Relaxed structures: GaAl5Sb6

In GaAl5Sb6, every Sb atom was replaced by P or As. Each began in the structure of GaAl5Sb6, and the atoms and the lattice relaxed within its symmetry.

GaAl5Sb6 (Cm), relaxed in r2SCAN (VASP):
{"group": "Cm", "cell": {"a": 19.007, "b": 4.371, "c": 8.741, "beta": 103.3}, "sites": [["Al", "2a", 0, 0, 0.9998], ["Al", "2a", 0.1668, 0.5, 0.3343], ["Al", "2a", 0.1669, 0.5, 0.8326], ["Al", "2a", 0.3334, 0, 0.1666], ["Al", "2a", 0.4996, 0.5, 0.5], ["Ga", "2a", 0.3334, 0, 0.6668], ["Sb", "2a", 0.083, 0.5, 0.5418], ["Sb", "2a", 0.0837, 0.5, 0.0415], ["Sb", "2a", 0.2503, 0, 0.3761], ["Sb", "2a", 0.2503, 0, 0.8742], ["Sb", "2a", 0.4161, 0.5, 0.7082], ["Sb", "2a", 0.4167, 0.5, 0.2081]]}

GaAl5P6 (Cm), relaxed in r2SCAN (VASP):
{"group": "Cm", "cell": {"a": 16.852, "b": 3.868, "c": 7.735, "beta": 103.27}, "sites": [["Al", "2a", 0, 0, 0], ["Al", "2a", 0.1667, 0.5, 0.3337], ["Al", "2a", 0.1667, 0.5, 0.8329], ["Al", "2a", 0.3334, 0, 0.1667], ["Al", "2a", 0.4998, 0.5, 0.4998], ["Ga", "2a", 0.3334, 0, 0.667], ["P", "2a", 0.0832, 0.5, 0.5416], ["P", "2a", 0.0835, 0.5, 0.0415], ["P", "2a", 0.2499, 0, 0.8752], ["P", "2a", 0.25, 0, 0.375], ["P", "2a", 0.4166, 0.5, 0.2082], ["P", "2a", 0.4168, 0.5, 0.7084]]}

GaAl5As6 (Cm), relaxed in r2SCAN (VASP):
{"group": "Cm", "cell": {"a": 17.472, "b": 4.016, "c": 8.031, "beta": 103.29}, "sites": [["Al", "2a", 0, 0, 0.0002], ["Al", "2a", 0.1667, 0.5, 0.3337], ["Al", "2a", 0.1667, 0.5, 0.8329], ["Al", "2a", 0.3335, 0, 0.1667], ["Al", "2a", 0.4999, 0.5, 0.4998], ["As", "2a", 0.0832, 0.5, 0.5417], ["As", "2a", 0.0834, 0.5, 0.0416], ["As", "2a", 0.2498, 0, 0.8754], ["As", "2a", 0.2499, 0, 0.3745], ["As", "2a", 0.4167, 0.5, 0.2083], ["As", "2a", 0.4169, 0.5, 0.7085], ["Ga", "2a", 0.3332, 0, 0.6667]]}
